Relaxed structures: Ni3Sn7

One point defect at a time was put into Ni3Sn7: Sn-on-Ni antisite; Sn vacancy (7-fold site). The perfect cell has 40 atoms. Its lattice was held, and the atoms relaxed.

Ni3Sn7 (Im-3m), relaxed in r2SCAN:
{"group": "Im-3m", "cell": {"a": 9.344}, "sites": [["Ni", "12e", 0, 0, 0.3374], ["Sn", "12d", 0, 0.25, 0.5], ["Sn", "16f", 0.1626, 0.1626, 0.1626]]}

Ni3Sn7 (Im-3m), relaxed in PBEsol:
{"group": "Im-3m", "cell": {"a": 9.283}, "sites": [["Ni", "12e", 0, 0, 0.3398], ["Sn", "12d", 0, 0.25, 0.5], ["Sn", "16f", 0.1627, 0.1627, 0.1627]]}

Ni3Sn7 (Im-3m), relaxed in r2SCAN+rVV10:
{"group": "Im-3m", "cell": {"a": 9.297}, "sites": [["Ni", "12e", 0, 0, 0.3385], ["Sn", "12d", 0, 0.25, 0.5], ["Sn", "16f", 0.1626, 0.1626, 0.1626]]}

A neutral Sn-on-Ni antisite in Ni3Sn7 (Im-3m), 40-atom cell, relaxed in r2SCAN:
{"group": "P4mm", "cell": {"a": 9.344, "c": 9.344}, "sites": [["Ni", "1a", 0, 0, 0.6582], ["Ni", "1b", 0.5, 0.5, 0.158], ["Ni", "1b", 0.5, 0.5, 0.8488], ["Ni", "4e", 0, 0.3391, 0.9963], ["Ni", "4f", 0.1796, 0.5, 0.5015], ["Sn", "1a", 0, 0, 0.355], ["Sn", "2c", 0, 0.5, 0.2557], ["Sn", "2c", 0, 0.5, 0.7548], ["Sn", "4d", 0.1609, 0.1609, 0.8272], ["Sn", "4d", 0.1744, 0.1744, 0.1417], ["Sn", "4d", 0.3379, 0.3379, 0.3376], ["Sn", "4d", 0.3407, 0.3407, 0.668], ["Sn", "4e", 0, 0.2809, 0.5155], ["Sn", "4f", 0.2492, 0.5, 0.0019]]}

A neutral Sn-on-Ni antisite in Ni3Sn7 (Im-3m), 40-atom cell, relaxed in PBEsol:
{"group": "P4mm", "cell": {"a": 9.283, "c": 9.283}, "sites": [["Ni", "1a", 0, 0, 0.6569], ["Ni", "1b", 0.5, 0.5, 0.1593], ["Ni", "1b", 0.5, 0.5, 0.8487], ["Ni", "4e", 0, 0.3425, 0.9961], ["Ni", "4f", 0.1745, 0.5, 0.5025], ["Sn", "1a", 0, 0, 0.3506], ["Sn", "2c", 0, 0.5, 0.2543], ["Sn", "2c", 0, 0.5, 0.7539], ["Sn", "4d", 0.1612, 0.1612, 0.8279], ["Sn", "4d", 0.1745, 0.1745, 0.1416], ["Sn", "4d", 0.3372, 0.3372, 0.3388], ["Sn", "4d", 0.3403, 0.3403, 0.6678], ["Sn", "4e", 0, 0.2752, 0.5154], ["Sn", "4f", 0.2502, 0.5, 0.002]]}

A neutral Sn-on-Ni antisite in Ni3Sn7 (Im-3m), 40-atom cell, relaxed in r2SCAN+rVV10:
{"group": "P4mm", "cell": {"a": 9.297, "c": 9.297}, "sites": [["Ni", "1a", 0, 0, 0.6573], ["Ni", "1b", 0.5, 0.5, 0.1584], ["Ni", "1b", 0.5, 0.5, 0.8491], ["Ni", "4e", 0, 0.3399, 0.996], ["Ni", "4f", 0.1784, 0.5, 0.502], ["Sn", "1a", 0, 0, 0.3533], ["Sn", "2c", 0, 0.5, 0.2555], ["Sn", "2c", 0, 0.5, 0.7542], ["Sn", "4d", 0.161, 0.161, 0.8273], ["Sn", "4d", 0.1746, 0.1746, 0.1417], ["Sn", "4d", 0.3376, 0.3376, 0.338], ["Sn", "4d", 0.3406, 0.3406, 0.6683], ["Sn", "4e", 0, 0.2793, 0.5153], ["Sn", "4f", 0.2493, 0.5, 0.002]]}

A neutral Sn vacancy (7-fold site) in Ni3Sn7 (Im-3m), 40-atom cell, relaxed in r2SCAN:
{"group": "R3m", "cell": {"a": 13.214, "c": 16.184}, "sites": [["Ni", "9b", 0.1015, 0.5508, 0.0498], ["Ni", "9b", 0.11, 0.555, 0.5482], ["Ni", "9b", 0.2093, 0.4186, 0.7839], ["Ni", "9b", 0.2203, 0.4406, 0.2754], ["Sn", "3a", 0, 0, 0.3086], ["Sn", "3a", 0, 0, 0.6553], ["Sn", "3a", 0, 0, 0.8345], ["Sn", "9b", 0.0953, 0.1906, 0.0905], ["Sn", "9b", 0.1108, 0.2216, 0.5478], ["Sn", "9b", 0.21, 0.105, 0.954], ["Sn", "9b", 0.2188, 0.1094, 0.4322], ["Sn", "18c", 0.0801, 0.4102, 0.9185], ["Sn", "18c", 0.0899, 0.4203, 0.4138]]}

A neutral Sn vacancy (7-fold site) in Ni3Sn7 (Im-3m), 40-atom cell, relaxed in PBEsol:
{"group": "R3m", "cell": {"a": 13.128, "c": 16.078}, "sites": [["Ni", "9b", 0.1007, 0.5504, 0.047], ["Ni", "9b", 0.1087, 0.5543, 0.5546], ["Ni", "9b", 0.209, 0.4181, 0.7868], ["Ni", "9b", 0.2198, 0.4395, 0.276], ["Sn", "3a", 0, 0, 0.2975], ["Sn", "3a", 0, 0, 0.6586], ["Sn", "3a", 0, 0, 0.8382], ["Sn", "9b", 0.095, 0.1901, 0.0854], ["Sn", "9b", 0.1092, 0.2185, 0.5466], ["Sn", "9b", 0.2147, 0.1073, 0.9543], ["Sn", "9b", 0.2178, 0.1089, 0.4299], ["Sn", "18c", 0.0775, 0.4091, 0.9179], ["Sn", "18c", 0.0903, 0.4211, 0.4156]]}

A neutral Sn vacancy (7-fold site) in Ni3Sn7 (Im-3m), 40-atom cell, relaxed in r2SCAN+rVV10:
{"group": "R3m", "cell": {"a": 13.149, "c": 16.104}, "sites": [["Ni", "9b", 0.1012, 0.5506, 0.0488], ["Ni", "9b", 0.1098, 0.5549, 0.5506], ["Ni", "9b", 0.2092, 0.4184, 0.7848], ["Ni", "9b", 0.22, 0.44, 0.2756], ["Sn", "3a", 0, 0, 0.305], ["Sn", "3a", 0, 0, 0.6562], ["Sn", "3a", 0, 0, 0.8355], ["Sn", "9b", 0.0953, 0.1907, 0.0889], ["Sn", "9b", 0.1104, 0.2208, 0.5473], ["Sn", "9b", 0.2117, 0.1058, 0.9542], ["Sn", "9b", 0.2186, 0.1093, 0.4313], ["Sn", "18c", 0.0793, 0.4098, 0.9182], ["Sn", "18c", 0.0903, 0.4209, 0.4145]]}
